Relaxed structures: CdSe

Films of CdSe were cut with (10-10) or (11-20) faces. Each has the bulk's composition, and bare surfaces. The in-plane lattice was held at the bulk's, and all atoms relaxed.

The (11-20) surface of CdSe (P63mc), 10.8 Å film, relaxed in PBEsol (Quantum ESPRESSO):
20
Lattice="7.0301 0 0 0 7.4599 0 0 0 21.6167" pbc="T T F"
Se 4.386 1.382 6.332
Se 0.871 6.078 6.332
Cd 6.782 0.813 7.025
Cd 3.267 6.647 7.025
Se 0.946 2.478 8.645
Cd 3.614 2.464 8.586
Cd 0.099 4.996 8.586
Se 4.461 4.982 8.645
Cd 0.086 1.247 10.808
Se 4.455 1.267 10.808
Se 0.94 6.193 10.808
Cd 3.601 6.213 10.808
Se 0.946 2.478 12.972
Cd 3.614 2.464 13.031
Cd 0.099 4.996 13.031
Se 4.461 4.982 12.972
Cd 6.782 0.813 14.592
Cd 3.267 6.647 14.592
Se 4.386 1.382 15.284
Se 0.871 6.078 15.284
